Relaxed structures from a DFT study of Cu on In's site in InAs (F-43m)

They can include metastable forms and reference structures, such as a clean host or a free molecule. Learned potentials proposed many of the starting structures, and made any amorphous part.

A periodic cell (As27CuIn26, charge -1, net moment 1 μB), relaxed in DD-RSH-CAM:
54
Lattice="9.1235 0 -9.1235 0 9.1235 -9.1235 9.1235 9.1235 0" pbc="T T T"
In 12.108 12.124 -18.196
In 15.238 15.232 -18.21
Cu 18.191 18.234 -18.198
As 10.507 10.51 -16.871
As 16.83 16.783 -16.82
As 13.676 13.675 -16.739
In 12.109 9.196 -15.266
In 9.184 12.123 -15.267
In 15.257 18.232 -15.251
In 15.19 12.169 -15.191
In 12.171 15.198 -15.2
In 18.216 15.23 -15.229
As 10.651 7.606 -13.708
As 7.615 10.647 -13.705
As 13.686 10.612 -13.688
As 10.637 13.673 -13.693
As 16.733 13.677 -13.678
As 13.685 16.738 -13.685
In 12.168 6.108 -12.16
In 9.129 9.121 -12.178
In 12.183 12.168 -12.181
In 15.2 15.202 -12.167
In 2.996 9.118 -12.111
In 15.268 9.198 -12.109
In 18.198 12.132 -12.111
In 9.175 15.242 -12.125
As 10.653 4.551 -10.652
As 7.603 7.601 -10.645
As 13.714 7.608 -10.646
As 10.65 10.644 -10.649
As 4.556 10.653 -10.638
As 7.607 13.69 -10.647
As 13.693 13.675 -10.634
As 16.868 10.523 -10.514
As 10.553 16.802 -10.537
In 15.267 12.128 -9.176
In 12.135 15.243 -9.154
In 9.125 6.067 -9.123
In 6.073 9.123 -9.118
In 12.18 9.121 -9.126
In 9.127 12.172 -9.12
As 7.602 4.547 -7.598
As 4.549 7.606 -7.594
As 10.645 7.6 -7.602
As 7.601 10.645 -7.596
As 13.708 10.643 -7.612
As 10.654 13.686 -7.596
In 3.055 3.043 -6.081
In 6.095 6.103 -6.081
In 9.124 9.122 -6.067
As 4.567 4.57 -4.56
As 7.607 7.605 -4.536
As 10.643 10.652 -4.549
In 6.092 3.047 -3.045

A periodic cell (As27CuIn26), relaxed in DD-RSH-CAM:
54
Lattice="9.1235 0 -9.1235 0 9.1235 -9.1235 9.1235 9.1235 0" pbc="T T T"
In 12.091 12.125 -18.196
In 15.236 15.233 -18.223
As 10.476 10.478 -16.892
As 16.835 16.792 -16.845
As 13.668 13.671 -16.743
In 12.091 9.194 -15.275
In 9.177 12.126 -15.276
In 15.176 12.163 -15.201
In 18.208 15.233 -15.245
As 10.646 7.589 -13.715
As 7.614 10.636 -13.707
As 13.67 10.601 -13.699
As 10.63 13.671 -13.7
As 16.712 13.676 -13.693
As 13.673 16.737 -13.696
In 12.16 6.099 -12.167
In 9.128 9.112 -12.183
In 12.171 12.162 -12.191
In 15.19 15.215 -12.176
In 15.254 9.2 -12.119
In 18.174 12.139 -12.118
In 9.149 15.232 -12.139
As 10.639 4.535 -10.658
As 13.705 7.594 -10.659
As 10.643 10.633 -10.657
As 7.594 13.669 -10.654
As 13.675 13.677 -10.653
As 7.597 7.594 -10.649
As 4.537 10.634 -10.633
As 16.861 10.498 -10.51
As 10.52 16.793 -10.538
In 15.253 12.139 -9.191
In 12.118 15.236 -9.156
In 9.116 6.065 -9.13
In 6.063 9.113 -9.118
In 12.172 9.114 -9.141
In 9.118 12.16 -9.128
Cu 9.102 18.201 -9.143
As 7.59 4.535 -7.605
As 4.529 7.592 -7.601
As 10.633 7.596 -7.613
As 7.588 10.633 -7.603
As 13.696 10.637 -7.628
As 10.642 13.667 -7.602
In 6.077 6.099 -6.088
In 12.16 6.082 -6.088
In 9.106 9.114 -6.075
In 15.252 9.126 -6.14
In 12.165 12.162 -6.082
As 4.558 4.55 -4.565
As 10.617 10.64 -4.553
As 7.587 7.593 -4.543
In 6.075 3.036 -3.047
In 12.102 9.127 -2.997
